Relaxed structures: Zn2GeO4

One point defect at a time was put into Zn2GeO4: O vacancy (site 2 of 4); O vacancy (site 3 of 4); Ge vacancy. The perfect cell has 42 atoms. Its lattice was held, and the atoms relaxed.

Zn2GeO4 (R-3), relaxed in SG4 (VASP):
{"group": "R-3", "cell": {"a": 14.299, "c": 9.53}, "sites": [["Ge", "18f", 0.0197, 0.8054, 0.7498], ["O", "18f", 0.0026, 0.6747, 0.7478], ["O", "18f", 0.0844, 0.8755, 0.904], ["O", "18f", 0.0877, 0.8778, 0.5975], ["O", "18f", 0.1018, 0.8872, 0.2498], ["Zn", "18f", 0.0213, 0.8096, 0.0843], ["Zn", "18f", 0.0249, 0.8093, 0.4172]]}

A neutral O vacancy (site 2 of 4) in Zn2GeO4 (R-3), 42-atom cell, relaxed in r2SCAN (our DFT code):
41
Lattice="7.1246 4.1134 3.1717 -7.1246 4.1134 3.1717 0 -8.2268 3.1717" pbc="T T T"
Ge -1.253 -2.611 2.372
O -2.341 -1.227 2.37
Ge 2.732 -0.087 2.409
Ge -1.644 2.437 2.373
O 0.098 2.693 2.38
O -0.206 -2.513 3.79
O 2.291 0.947 3.821
O -2.096 1.542 3.822
O 2.485 -4.102 3.908
Zn 1.76 -2.278 3.852
Zn 1.268 -5.648 4.005
Zn -2.879 -0.266 3.963
O -4.816 0.003 3.999
Zn -5.491 1.824 4.011
Zn 1.233 2.59 3.957
Zn 4.268 3.884 3.958
O 2.351 4.197 3.958
O -2.066 -6.666 4.085
O 6.82 1.573 4.064
O -4.846 5.016 4.145
O 4.745 -5.142 5.419
O -6.799 -1.511 5.449
O 2.095 6.677 5.432
O -2.339 -4.18 5.543
Zn -1.147 -2.632 5.525
Zn 5.502 -1.74 5.541
Zn -1.642 2.367 5.545
Zn -1.329 5.538 5.527
Zn -4.258 -3.842 5.573
O 4.84 0.09 5.58
Zn 2.887 0.287 5.556
O -2.591 4.057 5.577
O 2.101 -1.542 5.674
O -2.355 -1.06 5.677
O 0.299 2.627 5.7
Ge 1.642 -2.424 7.139
Ge -2.894 -0.22 7.127
O -2.232 1.413 7.137
O -0.108 -2.648 7.162
O 2.379 1.293 7.153
Ge 1.286 2.679 7.157

A neutral O vacancy (site 2 of 4) in Zn2GeO4 (R-3), 42-atom cell, relaxed in PBEsol (our DFT code):
41
Lattice="7.1305 4.1168 3.1706 -7.1305 4.1168 3.1706 0 -8.2336 3.1706" pbc="T T T"
Ge -1.252 -2.612 2.372
O -2.348 -1.222 2.368
Ge 2.735 -0.092 2.405
Ge -1.649 2.442 2.372
O 0.103 2.702 2.376
O -0.2 -2.506 3.797
O 2.278 0.942 3.824
O -2.1 1.54 3.828
O 2.48 -4.109 3.902
Zn 1.765 -2.285 3.851
Zn 1.268 -5.656 4.002
Zn -2.878 -0.267 3.963
O -4.812 0.006 4
Zn -5.49 1.824 4.02
Zn 1.229 2.587 3.955
Zn 4.271 3.889 3.956
O 2.354 4.187 3.955
O -2.075 -6.672 4.075
O 6.833 1.575 4.056
O -4.857 5.02 4.135
O 4.755 -5.149 5.425
O 2.108 6.68 5.442
O -2.343 -4.171 5.54
Zn -1.142 -2.633 5.524
Zn 5.503 -1.737 5.539
O -6.812 -1.508 5.454
Zn -1.646 2.368 5.543
Zn -1.327 5.543 5.527
Zn -4.262 -3.847 5.571
O 4.836 0.089 5.58
Zn 2.885 0.288 5.552
O -2.585 4.062 5.576
O 2.108 -1.542 5.664
O -2.346 -1.061 5.668
O 0.293 2.627 5.69
Ge 1.649 -2.429 7.139
Ge -2.894 -0.221 7.124
O -2.241 1.426 7.136
O -0.112 -2.65 7.162
O 2.383 1.286 7.151
Ge 1.285 2.681 7.154

A neutral O vacancy (site 2 of 4) in Zn2GeO4 (R-3), 42-atom cell, relaxed in r2SCAN+D3(BJ) (our DFT code):
41
Lattice="7.1016 4.1001 3.1654 -7.1016 4.1001 3.1654 0 -8.2003 3.1654" pbc="T T T"
Ge -1.242 -2.608 2.368
O -2.332 -1.228 2.367
Ge 2.719 -0.089 2.394
Ge -1.647 2.429 2.368
O 0.092 2.692 2.375
O -0.198 -2.507 3.785
Zn 1.761 -2.271 3.848
O 2.267 0.931 3.809
O -2.093 1.533 3.815
O 2.475 -4.093 3.901
Zn 1.225 2.58 3.947
Zn 4.26 3.861 3.949
Zn 1.253 -5.626 3.994
Zn -2.872 -0.272 3.955
O -4.801 0.018 3.994
Zn -5.454 1.848 4.032
O 2.349 4.177 3.953
O -2.063 -6.649 4.075
O 6.81 1.567 4.058
O -4.834 5.007 4.131
O 4.735 -5.136 5.408
O -6.784 -1.5 5.435
O 2.095 6.66 5.428
O -2.337 -4.162 5.531
Zn -1.135 -2.628 5.515
Zn 5.476 -1.74 5.528
Zn 2.875 0.291 5.543
Zn -1.64 2.353 5.532
Zn -1.312 5.51 5.522
Zn -4.249 -3.817 5.554
O 4.823 0.087 5.567
O -2.586 4.043 5.567
O 2.102 -1.539 5.665
O -2.347 -1.066 5.664
O 0.292 2.63 5.684
Ge 1.646 -2.418 7.132
Ge -2.884 -0.23 7.113
O 2.37 1.302 7.131
O -2.228 1.403 7.12
Ge 1.277 2.686 7.139
O -0.102 -2.643 7.151

A neutral O vacancy (site 2 of 4) in Zn2GeO4 (R-3), 42-atom cell, relaxed in HSE06 (our DFT code):
41
Lattice="7.1499 4.128 3.1839 -7.1499 4.128 3.1839 0 -8.256 3.1839" pbc="T T T"
Ge -1.27 -2.606 2.381
O -2.352 -1.221 2.378
Ge 2.751 -0.083 2.441
Ge -1.63 2.447 2.385
O 0.11 2.69 2.391
O -0.225 -2.509 3.795
O 2.324 0.964 3.845
O -2.087 1.558 3.833
O 2.502 -4.112 3.92
Zn 1.754 -2.282 3.868
Zn 1.294 -5.682 4.024
Zn -2.881 -0.251 3.98
O -4.836 -0.032 4.012
Zn -5.556 1.765 3.955
Zn 1.244 2.598 3.981
Zn 4.277 3.92 3.974
O 2.348 4.227 3.971
O -2.056 -6.678 4.109
O 6.813 1.589 4.079
O -4.861 5.007 4.174
O 4.753 -5.132 5.434
O 2.086 6.687 5.435
Zn -1.167 -2.628 5.542
O -6.803 -1.536 5.471
Zn -1.359 5.582 5.539
O -2.335 -4.205 5.567
Zn -4.266 -3.885 5.612
Zn 5.541 -1.735 5.569
O 4.866 0.101 5.604
Zn 2.901 0.279 5.582
Zn -1.642 2.385 5.571
O -2.599 4.077 5.595
O 2.093 -1.549 5.696
O -2.362 -1.038 5.707
O 0.314 2.613 5.736
O -0.117 -2.647 7.183
Ge 1.63 -2.431 7.151
Ge -2.903 -0.197 7.154
O 2.384 1.269 7.194
O -2.231 1.427 7.17
Ge 1.299 2.653 7.19

A neutral O vacancy (site 3 of 4) in Zn2GeO4 (R-3), 42-atom cell, relaxed in r2SCAN (our DFT code):
41
Lattice="7.1246 4.1134 3.1717 -7.1246 4.1134 3.1717 0 -8.2268 3.1717" pbc="T T T"
Ge -1.136 -2.651 2.404
O -2.454 -1.419 2.382
Ge 2.886 0.205 2.396
Ge -1.69 2.379 2.364
O 0.052 2.622 2.367
O 2.228 -1.434 2.472
O 2.339 1.125 3.804
O -2.148 1.498 3.823
O -0.221 -2.516 3.883
Zn -5.408 1.799 3.915
Zn 1.23 -5.645 3.997
O 2.466 -4.145 4.002
Zn -2.905 -0.316 3.966
O -4.831 -0.062 3.973
Zn 1.114 2.743 3.971
Zn 4.222 3.811 3.964
O 2.353 4.2 4.005
O -2.064 -6.758 4.086
O 6.879 1.601 4.089
O -4.786 5.071 4.077
Zn 1.751 -2.311 4.205
O 2.025 6.651 5.302
O 4.773 -5.177 5.425
O -2.402 -4.248 5.522
Zn -4.33 -3.929 5.493
O -6.825 -1.544 5.451
Zn 3.214 0.907 5.476
Zn -1.157 5.59 5.526
Zn -1.229 -2.693 5.577
Zn 5.487 -1.815 5.554
O 4.928 0.049 5.584
Zn -1.743 2.351 5.551
O -2.492 4.147 5.605
O -2.397 -1.093 5.687
O 0.21 2.612 5.709
Ge 1.675 -2.377 6.872
O -0.086 -2.768 7.115
Ge -2.919 -0.261 7.146
O 2.307 1.263 7.109
O -2.269 1.381 7.148
Ge 1.225 2.666 7.142

A neutral O vacancy (site 3 of 4) in Zn2GeO4 (R-3), 42-atom cell, relaxed in PBEsol (our DFT code):
41
Lattice="7.1305 4.1168 3.1706 -7.1305 4.1168 3.1706 0 -8.2336 3.1706" pbc="T T T"
Ge -1.129 -2.653 2.403
O -2.47 -1.424 2.378
Ge 2.889 0.206 2.396
Ge -1.696 2.381 2.363
O 0.057 2.62 2.364
O 2.232 -1.444 2.466
O 2.327 1.122 3.81
O -2.153 1.492 3.828
O -0.212 -2.5 3.891
Zn -5.406 1.8 3.909
Zn 1.23 -5.656 3.993
O 2.459 -4.152 4.007
Zn -2.908 -0.32 3.964
O -4.83 -0.058 3.975
Zn 1.111 2.741 3.969
Zn 4.223 3.814 3.96
O 2.354 4.19 4.013
O -2.075 -6.765 4.076
O 6.894 1.607 4.079
O -4.788 5.079 4.066
Zn 1.758 -2.319 4.195
O 2.038 6.658 5.305
O 4.783 -5.186 5.432
O -2.402 -4.24 5.525
Zn -4.33 -3.932 5.487
O -6.841 -1.54 5.456
Zn 3.229 0.934 5.472
Zn -1.751 2.35 5.548
Zn -1.157 5.592 5.524
Zn -1.223 -2.693 5.575
Zn 5.484 -1.811 5.551
O 4.928 0.05 5.591
O -2.485 4.149 5.612
O -2.391 -1.095 5.678
O 0.2 2.612 5.699
Ge 1.683 -2.384 6.866
O -0.088 -2.77 7.114
Ge -2.922 -0.264 7.145
O 2.308 1.257 7.104
O -2.281 1.392 7.148
Ge 1.222 2.669 7.138

A neutral O vacancy (site 3 of 4) in Zn2GeO4 (R-3), 42-atom cell, relaxed in SG4 (VASP):
41
Lattice="7.1495 4.1278 3.1766 -7.1495 4.1278 3.1766 0 -8.2556 3.1766" pbc="T T T"
Ge -1.13 -2.659 2.409
O -2.469 -1.428 2.382
Ge 2.895 0.203 2.399
Ge -1.7 2.39 2.367
O 0.051 2.629 2.367
O 2.242 -1.447 2.475
O 2.334 1.123 3.809
O -2.159 1.5 3.829
O -0.213 -2.503 3.892
Zn -5.422 1.806 3.917
Zn 1.234 -5.673 4.001
O 2.471 -4.167 4.015
Zn -2.919 -0.319 3.972
O -4.849 -0.064 3.979
Zn 1.111 2.746 3.978
Zn 4.235 3.828 3.965
O 2.359 4.203 4.022
O -2.077 -6.779 4.089
O 6.909 1.614 4.092
O -4.805 5.082 4.078
Zn 1.769 -2.322 4.22
O 2.04 6.672 5.305
O 4.798 -5.193 5.436
O -2.406 -4.256 5.535
Zn -4.341 -3.945 5.496
O -6.854 -1.551 5.46
Zn 3.243 0.95 5.476
Zn -1.162 5.607 5.535
Zn -1.224 -2.699 5.583
Zn 5.5 -1.814 5.561
O 4.948 0.055 5.602
Zn -1.759 2.357 5.559
O -2.5 4.163 5.622
O -2.397 -1.093 5.695
O 0.202 2.613 5.717
Ge 1.684 -2.399 6.881
O -0.084 -2.783 7.128
O 2.315 1.266 7.116
Ge -2.931 -0.263 7.159
O -2.296 1.393 7.163
Ge 1.226 2.673 7.151

A neutral O vacancy (site 3 of 4) in Zn2GeO4 (R-3), 42-atom cell, relaxed in r2SCAN+D3(BJ) (our DFT code):
41
Lattice="7.1016 4.1001 3.1654 -7.1016 4.1001 3.1654 0 -8.2003 3.1654" pbc="T T T"
Ge -1.127 -2.65 2.399
O -2.447 -1.424 2.378
Ge 2.876 0.212 2.393
Ge -1.692 2.369 2.36
O 0.047 2.618 2.364
O 2.227 -1.428 2.469
O 2.323 1.124 3.8
O -2.149 1.49 3.816
O -0.212 -2.509 3.876
Zn -5.38 1.799 3.908
Zn 1.216 -5.619 3.989
O 2.454 -4.128 3.995
Zn -2.893 -0.322 3.956
O -4.813 -0.06 3.965
Zn 1.107 2.742 3.965
Zn 4.214 3.786 3.955
O 2.352 4.189 3.994
O -2.057 -6.744 4.079
O 6.865 1.595 4.081
O -4.776 5.062 4.07
Zn 1.756 -2.292 4.204
O 2.023 6.635 5.291
O 4.762 -5.168 5.412
O -6.809 -1.535 5.44
O -2.4 -4.232 5.513
Zn -4.321 -3.903 5.484
Zn 5.464 -1.819 5.543
Zn 3.201 0.893 5.467
Zn -1.746 2.343 5.538
Zn -1.139 5.568 5.513
Zn -1.22 -2.689 5.563
O 4.912 0.041 5.576
O -2.482 4.14 5.597
O -2.393 -1.099 5.673
O 0.201 2.614 5.696
Ge 1.682 -2.362 6.855
O -0.076 -2.758 7.095
Ge -2.912 -0.267 7.13
O 2.29 1.257 7.091
O -2.263 1.372 7.131
Ge 1.215 2.662 7.126

A neutral O vacancy (site 3 of 4) in Zn2GeO4 (R-3), 42-atom cell, relaxed in HSE06 (our DFT code):
41
Lattice="7.1499 4.128 3.1839 -7.1499 4.128 3.1839 0 -8.256 3.1839" pbc="T T T"
Ge -1.156 -2.636 2.411
O -2.469 -1.41 2.389
Ge 2.897 0.188 2.403
Ge -1.678 2.39 2.374
O 0.063 2.62 2.372
O 2.232 -1.443 2.472
O 2.357 1.101 3.814
O -2.133 1.51 3.832
O -0.245 -2.505 3.89
Zn -5.455 1.79 3.926
Zn 1.254 -5.684 4.009
O 2.483 -4.165 4.017
Zn -2.918 -0.301 3.986
O -4.856 -0.074 3.988
Zn 1.131 2.726 3.985
Zn 4.225 3.854 3.98
O 2.342 4.214 4.019
O -2.065 -6.763 4.106
O 6.881 1.621 4.111
O -4.792 5.068 4.096
Zn 1.735 -2.338 4.198
O 2.024 6.663 5.323
O 4.78 -5.168 5.446
O -2.395 -4.271 5.545
Zn -4.336 -3.967 5.513
O -6.829 -1.57 5.466
Zn 3.228 0.894 5.499
Zn -1.242 -2.688 5.601
Zn 5.523 -1.805 5.578
O 4.956 0.068 5.6
Zn -1.732 2.361 5.575
O -2.508 4.155 5.624
Zn -1.189 5.628 5.552
O -2.403 -1.069 5.718
O 0.233 2.593 5.738
Ge 1.658 -2.394 6.911
O 2.332 1.265 7.139
O -0.106 -2.754 7.151
Ge -2.926 -0.242 7.176
O -2.277 1.396 7.182
Ge 1.243 2.657 7.171

A neutral Ge vacancy in Zn2GeO4 (R-3), 42-atom cell, spin-polarized, relaxed in r2SCAN (our DFT code):
41
Lattice="7.1246 4.1134 3.1717 -7.1246 4.1134 3.1717 0 -8.2268 3.1717" pbc="T T T"
O 0.099 -5.478 2.25
O -2.115 -1.101 2.45
Ge -1.736 2.358 2.356
O 0.01 2.55 2.374
Ge -1.151 -2.586 2.469
O 2.093 -1.218 2.466
Ge 2.812 0.406 2.463
O 2.307 1.397 3.83
O -2.312 1.549 3.823
Zn 1.044 -5.583 3.921
O -0.127 -2.572 3.907
O -4.886 -0.066 3.881
Zn 4.729 3.761 3.902
O -2.04 -6.714 4.035
O 2.443 -4.17 3.963
Zn -2.94 -0.325 3.994
Zn 0.907 3.055 3.994
O -0.007 4.982 4.038
O 6.853 1.626 4.106
O 2.595 4.313 4.114
O -4.781 5.249 4.098
Zn 1.813 -2.282 4.17
Zn -5.484 1.641 4.348
O 2.289 5.499 4.374
O 4.795 -5.299 5.378
O -2.361 -4.239 5.518
Zn 4.817 -1.654 5.488
O 2.802 -1.424 5.469
Zn 2.813 0.478 5.511
Zn -1.116 5.41 5.504
Zn -3.883 -3.13 5.586
Zn -0.95 -2.825 5.646
Zn -1.839 2.361 5.557
O -2.549 -1.347 5.685
O 4.801 0.28 5.69
O 0.126 2.604 5.711
O -2.593 4.145 5.707
Ge -2.951 -0.351 7.129
O -2.171 1.217 7.077
O 2.217 1.32 7.181
Ge 1.082 2.675 7.172

A neutral Ge vacancy in Zn2GeO4 (R-3), 42-atom cell, spin-polarized, relaxed in PBEsol (our DFT code):
41
Lattice="7.1305 4.1168 3.1706 -7.1305 4.1168 3.1706 0 -8.2336 3.1706" pbc="T T T"
O 0.093 -5.468 2.257
O -2.125 -1.107 2.444
Ge -1.737 2.356 2.362
O 0.02 2.555 2.374
Ge -1.148 -2.597 2.468
O 2.091 -1.215 2.455
Ge 2.822 0.416 2.463
O 2.307 1.401 3.843
O -2.311 1.541 3.838
Zn 1.048 -5.577 3.918
O 2.437 -4.157 3.941
O -0.119 -2.56 3.916
O -4.874 -0.066 3.867
Zn 4.666 3.766 3.91
O -2.048 -6.727 4.033
Zn -2.931 -0.333 3.994
Zn 0.918 3.051 3.996
O -0.003 4.994 4.045
O 6.869 1.613 4.098
O 2.575 4.302 4.077
O -4.776 5.278 4.094
Zn 1.822 -2.27 4.152
O 2.259 5.506 4.304
Zn -5.481 1.628 4.353
O 4.783 -5.314 5.391
O -2.357 -4.234 5.532
Zn 4.822 -1.662 5.492
O 2.805 -1.424 5.464
Zn 2.819 0.482 5.512
Zn -1.119 5.422 5.504
Zn -3.875 -3.116 5.585
Zn -0.941 -2.837 5.644
Zn -1.84 2.359 5.562
O -2.542 -1.355 5.679
O 4.799 0.267 5.712
O 0.123 2.602 5.704
O -2.582 4.145 5.721
Ge -2.956 -0.352 7.13
O -2.158 1.22 7.088
O 2.219 1.308 7.183
Ge 1.085 2.679 7.172

A neutral Ge vacancy in Zn2GeO4 (R-3), 42-atom cell, spin-polarized, relaxed in r2SCAN+D3(BJ) (our DFT code):
41
Lattice="7.1016 4.1001 3.1654 -7.1016 4.1001 3.1654 0 -8.2003 3.1654" pbc="T T T"
O 0.077 -5.459 2.244
O -2.094 -1.088 2.444
Ge -1.734 2.344 2.351
O 0.01 2.532 2.379
Ge -1.138 -2.576 2.461
O 2.086 -1.21 2.471
Ge 2.803 0.414 2.462
O 2.304 1.407 3.828
O -2.331 1.544 3.813
Zn 1.026 -5.565 3.913
O 2.429 -4.16 3.949
O -0.122 -2.569 3.901
O -4.875 -0.074 3.874
Zn 4.716 3.744 3.888
O -2.019 -6.697 4.02
Zn -2.934 -0.334 3.984
Zn 0.912 3.064 3.985
O 0.009 4.976 4.023
O 6.843 1.623 4.093
O 2.598 4.313 4.121
O -4.776 5.23 4.089
Zn 1.808 -2.275 4.172
Zn -5.448 1.642 4.336
O 2.301 5.501 4.383
O 4.776 -5.293 5.364
O -2.356 -4.227 5.505
Zn 4.823 -1.646 5.471
O 2.801 -1.427 5.47
Zn 2.8 0.475 5.502
Zn -1.844 2.351 5.54
Zn -1.1 5.389 5.49
Zn -3.883 -3.132 5.573
Zn -0.953 -2.809 5.636
O -2.543 -1.352 5.67
O 4.783 0.286 5.676
O 0.116 2.599 5.692
O -2.582 4.135 5.697
Ge -2.945 -0.356 7.112
O -2.159 1.207 7.06
O 2.188 1.301 7.17
Ge 1.064 2.663 7.155
